Relaxed structures: TiNb2Ru3

In TiNb2Ru3, every Ti atom was replaced by Al, Mo or Hf. Each began in the structure of TiNb2Ru3, and the atoms and the lattice relaxed within its symmetry.

TiNb2Ru3 (P4/mmm), relaxed in BEEF-vdW (VASP):
{"group": "P4/mmm", "cell": {"a": 3.081, "c": 9.846}, "sites": [["Nb", "2g", 0, 0, 0.3277], ["Ru", "1d", 0.5, 0.5, 0.5], ["Ru", "2h", 0.5, 0.5, 0.1546], ["Ti", "1a", 0, 0, 0]]}

TiNb2Ru3 (P4/mmm), relaxed in LAK (VASP):
{"group": "P4/mmm", "cell": {"a": 3.125, "c": 9.877}, "sites": [["Nb", "2g", 0, 0, 0.3278], ["Ru", "1d", 0.5, 0.5, 0.5], ["Ru", "2h", 0.5, 0.5, 0.1546], ["Ti", "1a", 0, 0, 0]]}

TiNb2Ru3 (P4/mmm), relaxed in HSEsol (our DFT code):
{"group": "P4/mmm", "cell": {"a": 3.063, "c": 9.444}, "sites": [["Nb", "2g", 0, 0, 0.3285], ["Ru", "1d", 0.5, 0.5, 0.5], ["Ru", "2h", 0.5, 0.5, 0.157], ["Ti", "1a", 0, 0, 0]]}

TiNb2Ru3 (P4/mmm), relaxed in HSE06 (our DFT code):
{"group": "P4/mmm", "cell": {"a": 3.084, "c": 9.503}, "sites": [["Nb", "2g", 0, 0, 0.3286], ["Ru", "1d", 0.5, 0.5, 0.5], ["Ru", "2h", 0.5, 0.5, 0.1573], ["Ti", "1a", 0, 0, 0]]}

AlNb2Ru3 (P4/mmm), relaxed in BEEF-vdW (VASP):
{"group": "P4/mmm", "cell": {"a": 3.131, "c": 9.341}, "sites": [["Al", "1a", 0, 0, 0], ["Nb", "2g", 0, 0, 0.3258], ["Ru", "1d", 0.5, 0.5, 0.5], ["Ru", "2h", 0.5, 0.5, 0.1596]]}

AlNb2Ru3 (P4/mmm), relaxed in HSEsol (our DFT code):
{"group": "P4/mmm", "cell": {"a": 3.08, "c": 9.164}, "sites": [["Al", "1a", 0, 0, 0], ["Nb", "2g", 0, 0, 0.3257], ["Ru", "1d", 0.5, 0.5, 0.5], ["Ru", "2h", 0.5, 0.5, 0.1612]]}

AlNb2Ru3 (P4/mmm), relaxed in HSE06 (our DFT code):
{"group": "P4/mmm", "cell": {"a": 3.099, "c": 9.221}, "sites": [["Al", "1a", 0, 0, 0], ["Nb", "2g", 0, 0, 0.3254], ["Ru", "1d", 0.5, 0.5, 0.5], ["Ru", "2h", 0.5, 0.5, 0.1612]]}

MoNb2Ru3 (P4/mmm), unstable to distortion according to a learned potential, relaxed in PBEsol (our DFT code):
{"group": "P4/mmm", "cell": {"a": 2.915, "c": 10.675}, "sites": [["Mo", "1a", 0, 0, 0], ["Nb", "2g", 0, 0, 0.3336], ["Ru", "1d", 0.5, 0.5, 0.5], ["Ru", "2h", 0.5, 0.5, 0.1598]]}

MoNb2Ru3 (P4/mmm), unstable to distortion according to a learned potential, relaxed in BEEF-vdW (VASP):
{"group": "P4/mmm", "cell": {"a": 2.968, "c": 10.706}, "sites": [["Mo", "1a", 0, 0, 0], ["Nb", "2g", 0, 0, 0.3337], ["Ru", "1d", 0.5, 0.5, 0.5], ["Ru", "2h", 0.5, 0.5, 0.1613]]}

MoNb2Ru3 (P4/mmm), unstable to distortion according to a learned potential, relaxed in HSEsol (our DFT code):
{"group": "P4/mmm", "cell": {"a": 2.917, "c": 10.489}, "sites": [["Mo", "1a", 0, 0, 0], ["Nb", "2g", 0, 0, 0.3344], ["Ru", "1d", 0.5, 0.5, 0.5], ["Ru", "2h", 0.5, 0.5, 0.1605]]}

MoNb2Ru3 (P4/mmm), unstable to distortion according to a learned potential, relaxed in HSE06 (our DFT code):
{"group": "P4/mmm", "cell": {"a": 2.939, "c": 10.534}, "sites": [["Mo", "1a", 0, 0, 0], ["Nb", "2g", 0, 0, 0.3345], ["Ru", "1d", 0.5, 0.5, 0.5], ["Ru", "2h", 0.5, 0.5, 0.1611]]}

HfNb2Ru3 (P4/mmm), relaxed in PBEsol (our DFT code):
{"group": "P4/mmm", "cell": {"a": 3.186, "c": 9.346}, "sites": [["Hf", "1a", 0, 0, 0], ["Nb", "2g", 0, 0, 0.3388], ["Ru", "1d", 0.5, 0.5, 0.5], ["Ru", "2h", 0.5, 0.5, 0.1717]]}

HfNb2Ru3 (P4/mmm), relaxed in BEEF-vdW (VASP):
{"group": "P4/mmm", "cell": {"a": 3.225, "c": 9.471}, "sites": [["Hf", "1a", 0, 0, 0], ["Nb", "2g", 0, 0, 0.339], ["Ru", "1d", 0.5, 0.5, 0.5], ["Ru", "2h", 0.5, 0.5, 0.1711]]}

HfNb2Ru3 (P4/mmm), relaxed in LAK (VASP):
{"group": "P4/mmm", "cell": {"a": 3.255, "c": 9.576}, "sites": [["Hf", "1a", 0, 0, 0], ["Nb", "2g", 0, 0, 0.3401], ["Ru", "1d", 0.5, 0.5, 0.5], ["Ru", "2h", 0.5, 0.5, 0.1686]]}

HfNb2Ru3 (P4/mmm), relaxed in HSEsol (our DFT code):
{"group": "P4/mmm", "cell": {"a": 3.176, "c": 9.301}, "sites": [["Hf", "1a", 0, 0, 0], ["Nb", "2g", 0, 0, 0.3422], ["Ru", "1d", 0.5, 0.5, 0.5], ["Ru", "2h", 0.5, 0.5, 0.1714]]}

HfNb2Ru3 (P4/mmm), relaxed in HSE06 (our DFT code):
{"group": "P4/mmm", "cell": {"a": 3.199, "c": 9.357}, "sites": [["Hf", "1a", 0, 0, 0], ["Nb", "2g", 0, 0, 0.3427], ["Ru", "1d", 0.5, 0.5, 0.5], ["Ru", "2h", 0.5, 0.5, 0.1717]]}
